Relaxed structures: Cu2SeBr

The amount of Cl in Cu2SeBr was varied, by putting it in place of one Br atom in cells of 28 and 16 atoms. In each cell the atoms and the lattice relaxed.

Cu2SeBr (R3m), relaxed in r2SCAN (VASP):
{"group": "R3m", "cell": {"a": 3.887, "c": 19.79}, "sites": [["Br", "3a", 0, 0, 0.3773], ["Cu", "3a", 0, 0, 0.5079], ["Cu", "3a", 0, 0, 0.9905], ["Se", "3a", 0, 0, 0.8744]]}

Cl substituting for Br in Cu2SeBr (R3m), 14.3% Cl, relaxed in r2SCAN (VASP):
{"group": "R3", "cell": {"a": 10.253, "c": 19.708}, "sites": [["Br", "9b", 0.0489, 0.2404, 0.1865], ["Br", "9b", 0.1424, 0.7168, 0.5202], ["Cl", "3a", 0, 0, 0.5197], ["Cu", "3a", 0, 0, 0.1346], ["Cu", "3a", 0, 0, 0.647], ["Cu", "9b", 0.048, 0.239, 0.317], ["Cu", "9b", 0.0499, 0.237, 0.7999], ["Cu", "9b", 0.1418, 0.713, 0.6507], ["Cu", "9b", 0.1519, 0.7127, 0.1347], ["Se", "3a", 0, 0, 0.0178], ["Se", "9b", 0.0482, 0.2369, 0.6833], ["Se", "9b", 0.1441, 0.7143, 0.018]]}

Cl substituting for Br in Cu2SeBr (R3m), 14.3% Cl, relaxed in PBEsol (VASP):
{"group": "R3", "cell": {"a": 10.16, "c": 19.475}, "sites": [["Br", "9b", 0.0497, 0.8089, 0.0037], ["Br", "9b", 0.1422, 0.4263, 0.3373], ["Cl", "3a", 0, 0, 0.3371], ["Cu", "3a", 0, 0, 0.2126], ["Cu", "3a", 0, 0, 0.7217], ["Cu", "9b", 0.0455, 0.8076, 0.8746], ["Cu", "9b", 0.0455, 0.8182, 0.3876], ["Cu", "9b", 0.1421, 0.4269, 0.2083], ["Cu", "9b", 0.1449, 0.429, 0.7227], ["Se", "3a", 0, 0, 0.8394], ["Se", "9b", 0.0478, 0.8116, 0.5054], ["Se", "9b", 0.1453, 0.4299, 0.8404]]}

Cl substituting for Br in Cu2SeBr (R3m), 25% Cl, relaxed in r2SCAN (VASP):
{"group": "R3m", "cell": {"a": 7.726, "c": 19.681}, "sites": [["Br", "9b", 0.1673, 0.3347, 0.9563], ["Cl", "3a", 0, 0, 0.6227], ["Cu", "3a", 0, 0, 0.0088], ["Cu", "3a", 0, 0, 0.4934], ["Cu", "9b", 0.1668, 0.3336, 0.8267], ["Cu", "9b", 0.1739, 0.3477, 0.3416], ["Se", "3a", 0, 0, 0.1255], ["Se", "9b", 0.1668, 0.3336, 0.4585]]}

Cl substituting for Br in Cu2SeBr (R3m), 25% Cl, relaxed in PBEsol (VASP):
{"group": "R3m", "cell": {"a": 7.657, "c": 19.444}, "sites": [["Br", "9b", 0.0016, 0.5008, 0.877], ["Cl", "3a", 0, 0, 0.8772], ["Cu", "3a", 0, 0, 0.0036], ["Cu", "3a", 0, 0, 0.4927], ["Cu", "9b", 0.0138, 0.5069, 0.493], ["Cu", "9b", 0.1667, 0.3333, 0.3389], ["Se", "3a", 0, 0, 0.3749], ["Se", "9b", 0.1669, 0.3339, 0.7084]]}
